Crystal record: CsKAgSb (P21/m)

The starting structure is a calculated one from the Open Quantum Materials Database.

HSE06: hybrid DFT, gave the structure
r2SCAN: meta-GGA DFT, relaxed for itself
r2SCAN+D3(BJ)+SOC: meta-GGA DFT, relaxed for itself
MACE-MPA-0: machine-learned potential, relaxed for itself

Computing times, on virtual CPUs of a shared AMD EPYC server
Method | k-points | One run
HSE06 | 3×3×3 | 40 s on 2 CPUs
r2SCAN | 4×4×4 | 71 s on 1 CPU
r2SCAN+D3(BJ)+SOC | 4×4×4 | 2.1 min on 2 CPUs
DD-r2SCANH | 3×3×2 | 67 s on 2 CPUs
MACE-MPA-0 | n/a | under 1 s on 1 CPU
One run is the wall time to compute the 8-atom cell from scratch, at fixed geometry with those k-points, plus any analysis of its bands, orbitals and charges, which differs between methods. One run of DD-r2SCANH leaves out the run for its permittivity. Semilocal runs correct the energies, forces and stresses of HSE06 for a coarse k-mesh, and a single run's time leaves them out.

The HSE06 k-mesh is coarse, which can put its gap about 0.05 eV off.

data_CsKAgSb
_symmetry_space_group_name_H-M 'P21/m'
_symmetry_Int_Tables_number 11
_cell_length_a 6.6
_cell_length_b 6.488
_cell_length_c 7.537
_cell_angle_alpha 90
_cell_angle_beta 106.17
_cell_angle_gamma 90
loop_
_atom_site_label
_atom_site_fract_x
_atom_site_fract_y
_atom_site_fract_z
K1 0.1983 0.25 0.4954
Ag1 0 0 0
Sb1 0.2207 0.75 0.2734
Cs1 0.5563 0.25 0.1764

At 0 K, HSE06 finds no imaginary vibration at the zone centre.

Band gap (eV): HSE06 gives 1.64, r2SCAN gives 1.27, r2SCAN+D3(BJ)+SOC gives 1.25
Formation energy (eV/atom): HSE06 gives −0.461, r2SCAN gives −0.509, r2SCAN+D3(BJ)+SOC gives −0.494, MACE-MPA-0 gives −0.401
Volume per atom (Å³): HSE06 gives 38.75, r2SCAN gives 38.03, r2SCAN+D3(BJ)+SOC gives 36.81, MACE-MPA-0 gives 39.15
Bulk modulus (GPa): MACE-MPA-0 gives 15
Harmonic-mean electron mass (m_e): r2SCAN gives 0.377
Harmonic-mean hole mass (m_e): r2SCAN gives 5.26
Shear modulus (GPa): MACE-MPA-0 gives 6
Debye temperature from elasticity (K): MACE-MPA-0 gives 116